Relaxed structures: FeSi

One point defect at a time was put into FeSi: Fe-on-Si antisite; Fe vacancy; Li interstitial. The perfect cell has 32 atoms. Its lattice was held, and the atoms relaxed.

A neutral Fe vacancy in FeSi (P213), 32-atom cell, spin-polarized, relaxed in PBE (VASP):
{"group": "R3", "cell": {"a": 12.582, "c": 7.705}, "sites": [["Fe", "9b", 0.0453, 0.7056, 0.7043], ["Fe", "9b", 0.0464, 0.2019, 0.6974], ["Fe", "9b", 0.125, 0.0071, 0.373], ["Fe", "9b", 0.1596, 0.455, 0.7088], ["Fe", "9b", 0.1662, 0.3337, 0.2192], ["Si", "3a", 0, 0, 0.6188], ["Si", "9b", 0.0033, 0.5006, 0.5902], ["Si", "9b", 0.0196, 0.3852, 0.136], ["Si", "9b", 0.0228, 0.8862, 0.1333], ["Si", "9b", 0.0302, 0.8091, 0.4669], ["Si", "9b", 0.1881, 0.1383, 0.8026]]}

A neutral Li interstitial in FeSi (P213), 32-atom cell, spin-polarized, relaxed in PBE (VASP):
{"group": "R3", "cell": {"a": 12.582, "c": 7.705}, "sites": [["Fe", "3a", 0, 0, 0.1323], ["Fe", "9b", 0.0418, 0.7039, 0.956], ["Fe", "9b", 0.0478, 0.205, 0.9586], ["Fe", "9b", 0.1305, 0.0046, 0.6234], ["Fe", "9b", 0.1609, 0.459, 0.9583], ["Fe", "9b", 0.1691, 0.343, 0.4743], ["Li", "3a", 0, 0, 0.4294], ["Si", "3a", 0, 0, 0.839], ["Si", "9b", 0.0197, 0.3862, 0.3918], ["Si", "9b", 0.0275, 0.8615, 0.3832], ["Si", "9b", 0.0321, 0.8128, 0.7242], ["Si", "9b", 0.1657, 0.3364, 0.1753], ["Si", "9b", 0.1912, 0.72, 0.722]]}
